Crystal record: PrFe2GaSn (I4mm)

PrFe2GaSn was modelled from PrFe2GaSb (I4mm; itself made from PrFe2Ge2 by substitution) by replacing Sb by Sn.

Method
VASP relaxed the cell in LDA, with PBE PAW potentials (Fe, Ga_d, Sn_d, Pr_3), a 450 eV cutoff, Gaussian smearing of 0.1 eV.

Computing times, on virtual CPUs of a shared server
Method | k-points | One run
LDA (VASP) | 10×10×10 | 3 min on 2 CPUs
One run is the wall time to compute the 5-atom cell from scratch, at fixed geometry with those k-points, plus any analysis of its bands, orbitals and charges, which differs between methods.

A machine-learned potential finds that this structure, once disturbed, distorts and gains at least 17 meV per atom. LDA: The 4f electrons are frozen in the core as in Pr3+, so there are no 4f levels or moments. The density of states is a broadened average over interpolated bands, and can be 20% or more from the value at the Fermi level itself. Bulk PrFe2GaSn was computed with parallel spins. At its relaxed geometry under LDA, the lower of two antiparallel starts ends within 15 meV per magnetic atom, so the true order is left open.

Structure
The crystal is tetragonal, I4mm (No. 107), with a = 3.994 Å, c = 11.196 Å. Its sites are Fe 4b (0, 1/2, 0.2599); Ga 2a (0, 0, 0.3721); Sn 2a (0, 0, 0.6231); Pr 2a (0, 0, 0.9850).

Properties
Property | LDA
Formation energy (eV/atom) | −0.235
Spin moment per atom (μB) | 0.57
Volume per atom (Å³) | 17.86
Density of states at E_F (states/eV per atom) | 1.08

It has no band gap in LDA, and the states at the Fermi level are mainly Fe d. The machine-learned potential MACE-MPA-0 has no result, as it relaxes the parent to another structure.